Trigonal CaHgCl3 from first principles

CaHgCl3 was built from CaHgH3 (R3c; itself made from LiMgH3 by substitution) by replacing H by Cl.

We optimised the atoms and lattice with plane-wave PBEsol, keeping the symmetry. For comparison we relaxed it with the machine-learned potential PET-MAD-S 1.6 and r2SCAN.

Computing times, on virtual CPUs of a shared Intel Xeon (Granite Rapids) server
Method | k-points | One run
PBEsol | 6×6×6 | 50 s on 1 CPU
r2SCAN | 6×6×6 | 75 s on 1 CPU
PET-MAD-S 1.6 | n/a | under 1 s on 1 CPU
One run is the wall time to compute the 10-atom cell from scratch, at fixed geometry with those k-points, plus any analysis of its bands, orbitals and charges, which differs between methods.

A machine-learned potential finds that this structure, once disturbed, distorts and gains at least 54 meV per atom. The density of states is a broadened average over interpolated bands, and can be 20% or more from the value at the Fermi level itself.

The crystal is trigonal (R3c). Its primitive cell in POSCAR format:
CaHgCl3
1.0
3.526 2.0358 6.4181
-3.526 2.0358 6.4181
0 -4.0715 6.4181
Cl Ca Hg
6 2 2
Direct
0.6325 0.2771 0.8917
0.8917 0.6325 0.2771
0.2771 0.8917 0.6325
0.3917 0.7771 0.1325
0.7771 0.1325 0.3917
0.1325 0.3917 0.7771
0.0118 0.0118 0.0118
0.5118 0.5118 0.5118
0.7071 0.7071 0.7071
0.2071 0.2071 0.2071

Formation energy (eV/atom): PBEsol gives −1.506, PET-MAD-S 1.6 gives −1.723, r2SCAN gives −1.695
Volume per atom (Å³): PBEsol gives 27.64, PET-MAD-S 1.6 gives 28.53, r2SCAN gives 28.56
Density of states at E_F (states/eV per atom): PBEsol gives 0.52, r2SCAN gives 0.61

It has no band gap in PBEsol, and the states at the Fermi level are mainly Hg s and Cl p.

At 0 K, PET-MAD-S 1.6 finds it unstable, with imaginary vibration at the zone centre (down to 102i cm⁻¹).